Computed properties of Hf4TiS6Se4 (P3m1)

Hf4TiS6Se4 was modelled from Hf4ZrS6Se4 (P3m1; itself made from HfS2 by substitution) by replacing Zr by Ti.

Method
We optimised the atoms and lattice with plane-wave r2SCAN+D3(BJ) in our DFT code, keeping the symmetry. We then ran the hybrid HSE06+D3(BJ) (our DFT code) on the result. For comparison we relaxed it with rVV10 (our DFT code).

Computing times, on virtual CPUs of a shared AMD EPYC server
Method | k-points | One run
r2SCAN+D3(BJ) (our DFT code) | 10×10×1 | 2.3 min on 1 CPU
r2SCAN+D3(BJ) (VASP) | 10×10×1 | not given
rVV10 (our DFT code) | 10×10×1 | 68 s on 1 CPU
r2SCAN+D3(BJ)-ATM (our DFT code) | 10×10×1 | 66 s on 1 CPU
HSEsol (our DFT code) | 6×6×1 | 62 s on 4 CPUs
HSE06+D3(BJ) (our DFT code) | 10×10×1 | 73 s on 8 CPUs
PBEsol+DMFT (w2dynamics) | 10×10×1 | not given
One run is the wall time to compute the 15-atom cell from scratch, at fixed geometry with those k-points, plus any analysis of its bands, orbitals and charges, which differs between methods. DMFT's k-points and times are for primitive cells, which can have fewer atoms, and one run covers its bands and all the iterations of its loop.

The formation energy's elemental references include the S8 molecule.

Properties
Band gap (eV): r2SCAN+D3(BJ) gives 0.47, HSE06+D3(BJ) gives 0.95, rVV10 gives 0.24
Formation energy (eV/atom): r2SCAN+D3(BJ) gives −1.689, rVV10 gives −1.474
Volume per atom (Å³): r2SCAN+D3(BJ) gives 22.86, rVV10 gives 23.33
Harmonic-mean electron mass (m_e): HSE06+D3(BJ) gives 0.941
Harmonic-mean hole mass (m_e): r2SCAN+D3(BJ) gives 0.23, HSE06+D3(BJ) gives 0.26

In r2SCAN+D3(BJ) the valence edge is mainly Se p and S p; the conduction edge is mainly Ti d. Dynamical mean-field theory (PBEsol+DMFT in w2dynamics; U = 3.7 eV and J = 0.57 eV on Ti d; a static U of 3 eV on S p and 3 eV on Se p) describes the paramagnet at 600 K. Such results depend on U and J, and a gap is typically 0.6 eV off. The paramagnet is an insulator, whose states are 4% Ti d just below the gap and 68% just above. It has a gap of about 0.3 eV and no large unscreened d moment.

Structure
The crystal is trigonal (P3m1). Its primitive cell in extended XYZ format, in Å:
15
Lattice="3.6403 0 0 -1.8201 3.1526 0 0 0 29.8747" pbc="T T T"
S 1.82 1.051 10.463
S 0 2.102 7.46
S 0 2.102 13.325
S 0 2.102 19.413
S 1.82 1.051 28.46
S 0 2.102 25.495
Se 1.82 1.051 4.428
Se 0 2.102 1.363
Se 1.82 1.051 16.38
Se 1.82 1.051 22.463
Ti 0 0 29.711
Hf 0 0 6.052
Hf 0 0 11.894
Hf 0 0 18.004
Hf 0 0 24.087

Ti has 3 S at 2.45 and 3 Se at 2.60 Å.